Relaxed structures: ZnPS3

In ZnPS3, one S atom in 24 was replaced by O or Se. All runs used one cell of 40 atoms, in which the atoms and the lattice relaxed.

ZnPS3 (R-3), relaxed in r2SCAN+D3(BJ):
{"group": "R-3", "cell": {"a": 5.937, "c": 19.223}, "sites": [["P", "6c", 0, 0, 0.443], ["S", "18f", 0.001, 0.3316, 0.583], ["Zn", "6c", 0, 0, 0.1671]]}

O substituting for S in ZnPS3 (R-3), 1 in 24, relaxed in r2SCAN+D3(BJ):
40
Lattice="-5.8734 3.3955 -6.393 -5.9153 -3.4344 6.4111 0.0128 6.8555 6.4159" pbc="T T T"
Zn -5.874 3.415 -3.163
P -8.832 1.711 -2.06
P -2.921 1.712 -2.121
P -5.866 6.813 -2.082
S -4.885 1.677 -1.625
S -7.863 3.427 -1.587
S -4.851 5.129 -1.576
S -9.859 -0.051 1.577
S -3.94 -0.051 1.599
S -6.933 1.728 1.596
S -0.931 1.709 1.635
S -3.958 3.406 1.575
S -6.942 5.105 1.621
S -3.865 6.833 1.601
S -6.858 8.535 1.64
O -10.139 3.228 1.928
P -5.923 3.42 2.092
Zn -8.933 1.804 3.053
Zn -5.929 -0.014 3.207
Zn -2.941 1.717 3.171
Zn -2.868 5.116 3.156
Zn -5.838 6.83 3.167
Zn -8.731 5.244 3.411
P -5.896 3.413 4.283
S -4.912 -1.701 4.836
S -7.88 -0.017 4.777
S -4.913 1.718 4.78
S -7.875 3.387 4.769
S -1.961 3.439 4.794
S -10.802 5.098 4.825
S -4.911 5.112 4.778
S -1.942 6.85 4.786
S -7.78 6.904 4.9
S -6.747 1.617 7.983
S -6.865 5.116 8.014
S -3.911 3.385 8.095
P -8.827 5.126 8.514
P -5.771 -0.072 8.559
P -2.938 5.119 8.555
Zn -5.908 3.395 9.62

Se substituting for S in ZnPS3 (R-3), 1 in 24, relaxed in r2SCAN+D3(BJ):
40
Lattice="-5.9643 3.4295 -6.4255 -5.9567 -3.429 6.4187 0.0033 6.8649 6.4255" pbc="T T T"
Zn -5.96 3.427 -3.221
P -8.944 1.713 -2.126
P -2.982 1.709 -2.114
P -5.976 6.861 -2.131
S -4.95 1.714 -1.615
S -7.961 3.415 -1.628
S -4.985 5.162 -1.633
Se -9.877 3.442 1.509
S -9.919 -0.023 1.613
S -3.975 -0.01 1.619
S -6.909 1.728 1.623
S -1.021 1.715 1.621
S -3.98 3.445 1.629
S -6.92 5.147 1.618
S -3.967 6.87 1.618
S -6.974 8.583 1.618
P -5.945 3.441 2.122
Zn -5.956 -0.005 3.221
Zn -8.926 1.702 3.223
Zn -2.992 1.72 3.214
Zn -8.925 5.162 3.242
Zn -2.99 5.151 3.239
Zn -5.949 6.871 3.21
P -5.956 3.435 4.314
S -4.949 -1.728 4.794
S -7.956 -0.016 4.807
S -4.975 1.732 4.809
S -7.921 3.427 4.818
S -1.971 3.426 4.819
S -10.95 5.135 4.788
S -4.978 5.141 4.817
S -7.944 6.882 4.804
S -1.986 6.88 4.815
S -6.988 1.72 8.044
S -3.946 3.446 8.039
S -6.968 5.154 8.038
P -6.015 0.005 8.518
P -8.936 5.138 8.536
P -2.979 5.157 8.535
Zn -5.954 3.434 9.61

Se substituting for S in ZnPS3 (R-3), 1 in 24, relaxed in rVV10:
40
Lattice="-6.0629 3.4866 -6.4328 -6.0649 -3.4837 6.4362 -0.0035 6.9799 6.4396" pbc="T T T"
Zn -6.063 3.485 -3.217
P -9.099 1.744 -2.105
P -3.04 1.743 -2.101
P -6.071 6.972 -2.1
S -5.035 1.738 -1.589
S -8.108 3.47 -1.589
S -5.071 5.246 -1.588
Se -10.041 3.513 1.49
S -10.1 -0.021 1.59
S -4.046 -0.022 1.595
S -1.031 1.749 1.588
S -7.025 1.76 1.595
S -4.056 3.512 1.615
S -7.045 5.22 1.591
S -4.027 6.991 1.593
S -7.099 8.732 1.588
P -6.052 3.496 2.112
Zn -6.064 0.005 3.242
Zn -9.094 1.737 3.233
Zn -3.045 1.747 3.211
Zn -6.058 6.98 3.203
Zn -9.094 5.242 3.288
Zn -3.043 5.24 3.271
P -6.066 3.492 4.348
S -5.032 -1.759 4.835
S -8.114 -0.007 4.848
S -8.092 7.003 4.847
S -5.055 1.771 4.862
S -8.054 3.472 4.874
S -1.997 3.473 4.862
S -11.162 5.226 4.853
S -5.074 5.221 4.864
S -2.022 7.015 4.854
S -7.118 1.734 8.035
S -4.005 3.503 8.023
S -7.106 5.255 8.03
P -6.122 0.004 8.528
P -9.103 5.237 8.539
P -3.033 5.24 8.533
Zn -6.062 3.494 9.611
